Relaxed structures: Al3PAsSb

In Al3PAsSb, one Al atom in 12 (next to 2 P and 2 Sb) was replaced by Mg, Ga or Sn. All runs used one cell of 24 atoms, in which the atoms and the lattice relaxed.

Al3PAsSb (started in C2221), relaxed in GAM (VASP):
{"group": "P2_1", "cell": {"a": 5.849, "b": 5.832, "c": 9.165, "beta": 108.6}, "sites": [["Al", "2a", 0.0657, 0.0279, 0.6643], ["Al", "2a", 0.2152, 0.4995, 0.9999], ["Al", "2a", 0.4017, 0.9726, 0.3358], ["As", "2a", 0.2471, 0.2502, 0.4941], ["P", "2a", 0.0832, 0.7498, 0.1656], ["Sb", "2a", 0.4144, 0.75, 0.8293]]}

Mg substituting for Al (next to 2 P and 2 Sb) in Al3PAsSb (C2221), 1 in 12, relaxed in r2SCAN (VASP):
24
Lattice="5.814 -0.0588 5.7636 -5.8023 -0.0515 5.7519 2.9096 -8.7142 0.0848" pbc="T T T"
As 2.918 -4.429 1.48
P -0.05 -1.597 1.559
Al 1.373 -3.009 2.807
Al -1.256 -0.028 2.896
Al 4.287 -5.814 3.044
Sb 2.937 -1.521 4.327
P 2.957 -7.305 4.385
As 0.039 -4.391 4.382
Sb -2.826 -1.546 4.376
Al 7.327 -5.786 5.637
Al 1.565 -5.843 5.671
Mg -4.74 -0.053 5.745
Al 4.201 -8.765 5.845
Al -1.322 -3.023 5.95
Al 4.407 -2.999 5.947
Sb 0.064 -7.309 7.23
As 2.909 -4.459 7.234
P 0.05 -1.518 7.221
Sb 5.857 -7.285 7.268
Al 1.383 -3.009 8.551
Al 1.657 -8.784 8.698
Al 4.279 -5.816 8.804
P 2.861 -7.231 10.043
As -0.012 -4.376 10.108

Mg substituting for Al (next to 2 P and 2 Sb) in Al3PAsSb (C2221), 1 in 12, relaxed in PBEsol (VASP):
24
Lattice="5.8042 -0.0577 5.7619 -5.7924 -0.0511 5.7501 2.9041 -8.7032 0.0839" pbc="T T T"
As 2.916 -4.434 1.479
P -0.049 -1.597 1.569
Al 1.38 -3.008 2.806
Al -1.255 -0.031 2.902
Al 4.289 -5.811 3.048
Sb 2.937 -1.515 4.325
P 2.956 -7.3 4.382
As 0.041 -4.378 4.386
Sb -2.829 -1.542 4.384
Al 7.313 -5.773 5.626
Al 1.56 -5.846 5.664
Mg -4.757 -0.059 5.737
Al 4.195 -8.751 5.844
Al -1.319 -3.015 5.957
Al 4.397 -2.992 5.955
Sb 0.046 -7.311 7.216
As 2.898 -4.462 7.227
P 0.055 -1.511 7.219
Sb 5.854 -7.272 7.265
Al 1.388 -3 8.546
Al 1.654 -8.767 8.687
Al 4.279 -5.801 8.799
P 2.856 -7.217 10.028
As -0.016 -4.356 10.105

Mg substituting for Al (next to 2 P and 2 Sb) in Al3PAsSb (C2221), 1 in 12, relaxed in GAM (VASP):
24
Lattice="5.9119 -0.0693 5.8219 -5.9141 -0.0638 5.8243 2.9606 -8.7282 0.0994" pbc="T T T"
As 2.966 -4.433 1.5
P -0.049 -1.58 1.565
Al 1.368 -2.993 2.823
Al -1.268 -0.059 2.928
Al 4.335 -5.861 3.085
P 3.004 -7.339 4.441
As 0.03 -4.407 4.431
Sb -2.87 -1.531 4.448
Sb 2.984 -1.529 4.373
Al 1.6 -5.874 5.722
Al 7.458 -5.831 5.69
Mg -4.853 -0.071 5.817
Al 4.259 -8.791 5.922
Al -1.341 -3.02 6.039
Al 4.487 -2.999 6.034
Sb 0.084 -7.346 7.316
As 2.954 -4.468 7.34
P 0.041 -1.517 7.307
Sb 5.952 -7.318 7.363
Al 1.376 -2.996 8.647
Al 1.693 -8.806 8.82
Al 4.323 -5.876 8.932
P 2.901 -7.282 10.182
As -0.021 -4.413 10.223

Ga substituting for Al (next to 2 P and 2 Sb) in Al3PAsSb (C2221), 1 in 12, relaxed in r2SCAN (VASP):
24
Lattice="5.7858 -0.0005 5.7745 -5.7857 -0.0005 5.7744 2.8929 -8.6067 0.0008" pbc="T T T"
As 2.89 -4.358 1.445
P 0.003 -1.432 1.438
Al 1.36 -2.906 2.736
Al 1.637 -8.605 2.884
Al 4.251 -5.698 3.036
P 2.891 -7.169 4.333
As -0.005 -4.246 4.329
Sb -2.891 -1.48 4.328
Sb 2.891 -1.478 4.332
Al 1.527 -5.694 5.624
Al 7.318 -5.702 5.628
Ga -4.499 0 5.77
Al 1.258 -0.001 5.776
Al -1.366 -2.911 5.927
Al 4.426 -2.909 5.923
Sb 0 -7.129 7.22
Sb 5.784 -7.131 7.22
As 2.891 -4.357 7.22
P -0.002 -1.438 7.22
Al 1.358 -2.912 8.515
Al -1.259 -0.003 8.665
Al 4.253 -5.7 8.813
P 2.894 -7.175 10.108
As 0 -4.255 10.106

Ga substituting for Al (next to 2 P and 2 Sb) in Al3PAsSb (C2221), 1 in 12, relaxed in PBEsol (VASP):
24
Lattice="5.7825 0.0003 5.7718 -5.7825 0 5.7718 2.891 -8.5893 -0.0002" pbc="T T T"
As 2.887 -4.358 1.444
P 0.006 -1.42 1.434
Al 1.358 -2.898 2.725
Al 1.634 -8.588 2.88
Al 4.248 -5.686 3.042
P 2.888 -7.159 4.329
As -0.006 -4.227 4.325
Sb -2.892 -1.478 4.327
Sb 2.889 -1.48 4.329
Al 1.525 -5.681 5.612
Al 7.315 -5.693 5.616
Ga -4.493 0 5.772
Al 1.257 0 5.772
Al -1.366 -2.903 5.931
Al 4.424 -2.901 5.928
Sb 0 -7.109 7.216
Sb 5.779 -7.111 7.215
As 2.89 -4.356 7.218
P -0.003 -1.429 7.216
Al 1.357 -2.903 8.503
Al -1.258 -0.001 8.663
Al 4.249 -5.691 8.817
P 2.897 -7.17 10.109
As 0.001 -4.237 10.101

Ga substituting for Al (next to 2 P and 2 Sb) in Al3PAsSb (C2221), 1 in 12, relaxed in GAM (VASP):
24
Lattice="5.8524 -0.0006 5.8362 -5.8524 -0.0009 5.8362 2.926 -8.6916 0.0011" pbc="T T T"
As 2.922 -4.396 1.46
P -0.007 -1.444 1.466
Al 1.361 -2.919 2.757
Al -1.259 0 2.917
Al 4.285 -5.769 3.084
P 2.926 -7.256 4.379
As -0.003 -4.3 4.376
Sb -2.917 -1.503 4.364
Sb 2.923 -1.485 4.377
Al 1.561 -5.773 5.671
Al 7.41 -5.775 5.673
Ga -1.628 -8.69 5.839
Al 1.26 -0.002 5.839
Al -1.367 -2.924 6.001
Al 4.484 -2.914 5.998
Sb 0.012 -7.19 7.312
Sb 5.853 -7.208 7.297
As 2.924 -4.395 7.292
P -0.005 -1.439 7.296
Al 1.358 -2.923 8.589
Al -1.26 -0.001 8.761
Al 4.288 -5.774 8.912
P 2.92 -7.247 10.207
As -0.004 -4.295 10.216

Sn substituting for Al (next to 2 P and 2 Sb) in Al3PAsSb (C2221), 1 in 12, relaxed in r2SCAN (VASP):
24
Lattice="5.8297 -0.041 5.8434 -5.8001 -0.0553 5.8139 2.8969 -8.6652 0.079" pbc="T T T"
As 2.909 -4.426 1.491
P -0.063 -1.589 1.62
Al 1.372 -3.026 2.85
Al 1.627 -8.68 3.021
Al 4.267 -5.737 3.142
P 2.934 -7.263 4.436
As -0.001 -4.375 4.428
Sb -2.848 -1.583 4.362
Sb 2.929 -1.524 4.377
Al 1.575 -5.781 5.718
Al 7.328 -5.752 5.709
Al 1.287 -0.05 5.821
Sn -1.692 -8.637 5.96
Al -1.349 -3.013 6.019
Al 4.432 -2.949 6.018
Sb 5.855 -7.249 7.337
As 2.92 -4.406 7.289
P 0.043 -1.525 7.276
Sb 0.159 -7.151 7.456
Al 1.371 -3.006 8.618
Al -1.233 -0.128 8.716
Al 4.284 -5.765 8.864
P 2.824 -7.187 10.081
As 0.002 -4.329 10.245

Sn substituting for Al (next to 2 P and 2 Sb) in Al3PAsSb (C2221), 1 in 12, relaxed in PBEsol (VASP):
24
Lattice="5.827 -0.0389 5.8398 -5.8001 -0.0513 5.813 2.8976 -8.6349 0.0741" pbc="T T T"
As 2.905 -4.418 1.486
P -0.058 -1.562 1.609
Al 1.366 -3.014 2.836
Al 1.63 -8.639 3.012
Al 4.259 -5.711 3.145
P 2.935 -7.238 4.433
As -0.006 -4.349 4.423
Sb -2.839 -1.581 4.352
Sb 2.92 -1.525 4.373
Al 1.572 -5.757 5.704
Al 7.325 -5.732 5.697
Al 1.285 -0.046 5.819
Sn -1.675 -8.606 5.946
Al -1.35 -2.998 6.024
Al 4.43 -2.932 6.019
Sb 5.851 -7.216 7.33
As 2.918 -4.396 7.287
P 0.044 -1.512 7.27
Sb 0.157 -7.114 7.455
Al 1.367 -2.993 8.608
Al -1.237 -0.135 8.717
Al 4.28 -5.745 8.867
P 2.829 -7.174 10.087
As 0 -4.3 10.239

Sn substituting for Al (next to 2 P and 2 Sb) in Al3PAsSb (C2221), 1 in 12, relaxed in GAM (VASP):
24
Lattice="5.8843 -0.0584 5.9087 -5.8761 -0.0495 5.9007 2.9467 -8.7865 0.0823" pbc="T T T"
As 2.941 -4.469 1.521
P -0.073 -1.617 1.677
Al 1.376 -3.042 2.901
Al -1.265 -0.027 2.984
Al 4.306 -5.846 3.19
Sb -2.84 -1.635 4.389
Sb 2.975 -1.53 4.44
P 2.975 -7.383 4.504
As 0.015 -4.447 4.501
As 5.86 -4.339 4.482
Al 1.593 -5.91 5.79
Al 7.416 -5.853 5.76
Al 1.294 -0.056 5.9
Sn -1.717 -8.822 5.995
Al -1.343 -3.042 6.114
Al 4.482 -2.987 6.116
Sb 5.925 -7.356 7.442
As 2.94 -4.484 7.37
P 0.029 -1.524 7.381
Sb 0.116 -7.271 7.538
Al 1.369 -3.04 8.702
Al -1.259 -0.092 8.824
Al 4.31 -5.865 8.992
P 2.843 -7.265 10.207
